Relaxed structures: Zn4STe3

In Zn4STe3, every Zn atom was replaced by Mg, Cd or Hg. Each began in the structure of Zn4STe3, and the atoms and the lattice relaxed within its symmetry.

Zn4STe3 (P3m1), relaxed in PBEsol+U (VASP):
{"group": "P3m1", "cell": {"a": 4.15, "c": 13.61}, "sites": [["S", "1a", 0, 0, 0.4388], ["Te", "1a", 0, 0, 0.9363], ["Te", "1c", "2/3", "1/3", 0.198], ["Te", "1c", "2/3", "1/3", 0.6746], ["Zn", "1a", 0, 0, 0.2697], ["Zn", "1a", 0, 0, 0.7446], ["Zn", "1c", "2/3", "1/3", 0.0064], ["Zn", "1c", "2/3", "1/3", 0.4818]]}

Zn4STe3 (P3m1), relaxed in r2SCAN+D3(BJ) (our DFT code):
{"group": "P3m1", "cell": {"a": 4.172, "c": 13.697}, "sites": [["S", "1a", 0, 0, 0.4385], ["Te", "1a", 0, 0, 0.9363], ["Te", "1c", "2/3", "1/3", 0.1975], ["Te", "1c", "2/3", "1/3", 0.675], ["Zn", "1a", 0, 0, 0.2689], ["Zn", "1a", 0, 0, 0.745], ["Zn", "1c", "2/3", "1/3", 0.0063], ["Zn", "1c", "2/3", "1/3", 0.4826]]}

Zn4STe3 (P3m1), relaxed in HSE06 (VASP):
{"group": "P3m1", "cell": {"a": 4.219, "c": 13.835}, "sites": [["S", "1a", 0, 0, 0.4383], ["Te", "1a", 0, 0, 0.9364], ["Te", "1c", "2/3", "1/3", 0.1975], ["Te", "1c", "2/3", "1/3", 0.6754], ["Zn", "1a", 0, 0, 0.2686], ["Zn", "1a", 0, 0, 0.7449], ["Zn", "1c", "2/3", "1/3", 0.0059], ["Zn", "1c", "2/3", "1/3", 0.4829]]}

Zn4STe3 (P3m1), relaxed in optB88-vdW (CP2K):
{"group": "P3m1", "cell": {"a": 4.265, "c": 13.988}, "sites": [["S", "1a", 0, 0, 0.4389], ["Te", "1a", 0, 0, 0.9358], ["Te", "1c", "2/3", "1/3", 0.1978], ["Te", "1c", "2/3", "1/3", 0.675], ["Zn", "1a", 0, 0, 0.2696], ["Zn", "1a", 0, 0, 0.7441], ["Zn", "1c", "2/3", "1/3", 0.0057], ["Zn", "1c", "2/3", "1/3", 0.4831]]}

Mg4STe3 (P3m1), relaxed in PBEsol+U (VASP):
{"group": "P3m1", "cell": {"a": 4.423, "c": 14.354}, "sites": [["Mg", "1a", 0, 0, 0.2731], ["Mg", "1a", 0, 0, 0.7416], ["Mg", "1c", "2/3", "1/3", 0.0069], ["Mg", "1c", "2/3", "1/3", 0.4768], ["S", "1a", 0, 0, 0.442], ["Te", "1a", 0, 0, 0.9365], ["Te", "1c", "2/3", "1/3", 0.2016], ["Te", "1c", "2/3", "1/3", 0.6715]]}

Mg4STe3 (P3m1), relaxed in r2SCAN+D3(BJ) (our DFT code):
{"group": "P3m1", "cell": {"a": 4.411, "c": 14.354}, "sites": [["Mg", "1a", 0, 0, 0.2723], ["Mg", "1a", 0, 0, 0.7423], ["Mg", "1c", "2/3", "1/3", 0.0069], ["Mg", "1c", "2/3", "1/3", 0.4779], ["S", "1a", 0, 0, 0.441], ["Te", "1a", 0, 0, 0.9365], ["Te", "1c", "2/3", "1/3", 0.201], ["Te", "1c", "2/3", "1/3", 0.6721]]}

Mg4STe3 (P3m1), relaxed in MS1 (VASP):
{"group": "P3m1", "cell": {"a": 4.452, "c": 14.509}, "sites": [["Mg", "1a", 0, 0, 0.2721], ["Mg", "1a", 0, 0, 0.7425], ["Mg", "1c", "2/3", "1/3", 0.0068], ["Mg", "1c", "2/3", "1/3", 0.4787], ["S", "1a", 0, 0, 0.44], ["Te", "1a", 0, 0, 0.9366], ["Te", "1c", "2/3", "1/3", 0.2008], ["Te", "1c", "2/3", "1/3", 0.6726]]}

Mg4STe3 (P3m1), relaxed in HSE06 (VASP):
{"group": "P3m1", "cell": {"a": 4.433, "c": 14.414}, "sites": [["Mg", "1a", 0, 0, 0.2723], ["Mg", "1a", 0, 0, 0.7421], ["Mg", "1c", "2/3", "1/3", 0.0067], ["Mg", "1c", "2/3", "1/3", 0.4781], ["S", "1a", 0, 0, 0.4407], ["Te", "1a", 0, 0, 0.9366], ["Te", "1c", "2/3", "1/3", 0.2011], ["Te", "1c", "2/3", "1/3", 0.6724]]}

Cd4STe3 (P3m1), relaxed in PBEsol+U (VASP):
{"group": "P3m1", "cell": {"a": 4.477, "c": 14.653}, "sites": [["Cd", "1a", 0, 0, 0.2682], ["Cd", "1a", 0, 0, 0.7446], ["Cd", "1c", "2/3", "1/3", 0.0062], ["Cd", "1c", "2/3", "1/3", 0.4821], ["S", "1a", 0, 0, 0.4407], ["Te", "1a", 0, 0, 0.936], ["Te", "1c", "2/3", "1/3", 0.1975], ["Te", "1c", "2/3", "1/3", 0.6746]]}

Cd4STe3 (P3m1), relaxed in r2SCAN+D3(BJ) (our DFT code):
{"group": "P3m1", "cell": {"a": 4.489, "c": 14.702}, "sites": [["Cd", "1a", 0, 0, 0.2686], ["Cd", "1a", 0, 0, 0.7444], ["Cd", "1c", "2/3", "1/3", 0.0064], ["Cd", "1c", "2/3", "1/3", 0.4818], ["S", "1a", 0, 0, 0.4409], ["Te", "1a", 0, 0, 0.9359], ["Te", "1c", "2/3", "1/3", 0.1978], ["Te", "1c", "2/3", "1/3", 0.6742]]}

Cd4STe3 (P3m1), relaxed in MS1 (VASP):
{"group": "P3m1", "cell": {"a": 4.516, "c": 14.791}, "sites": [["Cd", "1a", 0, 0, 0.2664], ["Cd", "1a", 0, 0, 0.7452], ["Cd", "1c", "2/3", "1/3", 0.0058], ["Cd", "1c", "2/3", "1/3", 0.4839], ["S", "1a", 0, 0, 0.4396], ["Te", "1a", 0, 0, 0.9363], ["Te", "1c", "2/3", "1/3", 0.1969], ["Te", "1c", "2/3", "1/3", 0.6759]]}

Cd4STe3 (P3m1), relaxed in optB88-vdW (CP2K):
{"group": "P3m1", "cell": {"a": 4.575, "c": 15.031}, "sites": [["Cd", "1a", 0, 0, 0.2686], ["Cd", "1a", 0, 0, 0.7446], ["Cd", "1c", "2/3", "1/3", 0.0065], ["Cd", "1c", "2/3", "1/3", 0.4823], ["S", "1a", 0, 0, 0.4404], ["Te", "1a", 0, 0, 0.9358], ["Te", "1c", "2/3", "1/3", 0.1975], ["Te", "1c", "2/3", "1/3", 0.6743]]}

Hg4STe3 (P3m1), relaxed in PBEsol+U (VASP):
{"group": "P3m1", "cell": {"a": 4.497, "c": 14.735}, "sites": [["Hg", "1a", 0, 0, 0.267], ["Hg", "1a", 0, 0, 0.7453], ["Hg", "1c", "2/3", "1/3", 0.0065], ["Hg", "1c", "2/3", "1/3", 0.4829], ["S", "1a", 0, 0, 0.4402], ["Te", "1a", 0, 0, 0.936], ["Te", "1c", "2/3", "1/3", 0.1967], ["Te", "1c", "2/3", "1/3", 0.6755]]}

Hg4STe3 (P3m1), relaxed in r2SCAN+D3(BJ) (our DFT code):
{"group": "P3m1", "cell": {"a": 4.506, "c": 14.783}, "sites": [["Hg", "1a", 0, 0, 0.2671], ["Hg", "1a", 0, 0, 0.7455], ["Hg", "1c", "2/3", "1/3", 0.0067], ["Hg", "1c", "2/3", "1/3", 0.4833], ["S", "1a", 0, 0, 0.4399], ["Te", "1a", 0, 0, 0.9358], ["Te", "1c", "2/3", "1/3", 0.1966], ["Te", "1c", "2/3", "1/3", 0.6751]]}

Hg4STe3 (P3m1), relaxed in MS1 (VASP):
{"group": "P3m1", "cell": {"a": 4.514, "c": 14.767}, "sites": [["Hg", "1a", 0, 0, 0.2633], ["Hg", "1a", 0, 0, 0.7462], ["Hg", "1c", "2/3", "1/3", 0.0057], ["Hg", "1c", "2/3", "1/3", 0.487], ["S", "1a", 0, 0, 0.4382], ["Te", "1a", 0, 0, 0.9364], ["Te", "1c", "2/3", "1/3", 0.1955], ["Te", "1c", "2/3", "1/3", 0.6776]]}

Hg4STe3 (P3m1), relaxed in HSE06 (VASP):
{"group": "P3m1", "cell": {"a": 4.535, "c": 14.849}, "sites": [["Hg", "1a", 0, 0, 0.2661], ["Hg", "1a", 0, 0, 0.7455], ["Hg", "1c", "2/3", "1/3", 0.0062], ["Hg", "1c", "2/3", "1/3", 0.4845], ["S", "1a", 0, 0, 0.439], ["Te", "1a", 0, 0, 0.9362], ["Te", "1c", "2/3", "1/3", 0.1964], ["Te", "1c", "2/3", "1/3", 0.6762]]}

Hg4STe3 (P3m1), relaxed in optB88-vdW (CP2K):
{"group": "P3m1", "cell": {"a": 4.612, "c": 15.179}, "sites": [["Hg", "1a", 0, 0, 0.2689], ["Hg", "1a", 0, 0, 0.745], ["Hg", "1c", "2/3", "1/3", 0.0072], ["Hg", "1c", "2/3", "1/3", 0.4817], ["S", "1a", 0, 0, 0.4407], ["Te", "1a", 0, 0, 0.9354], ["Te", "1c", "2/3", "1/3", 0.197], ["Te", "1c", "2/3", "1/3", 0.6742]]}
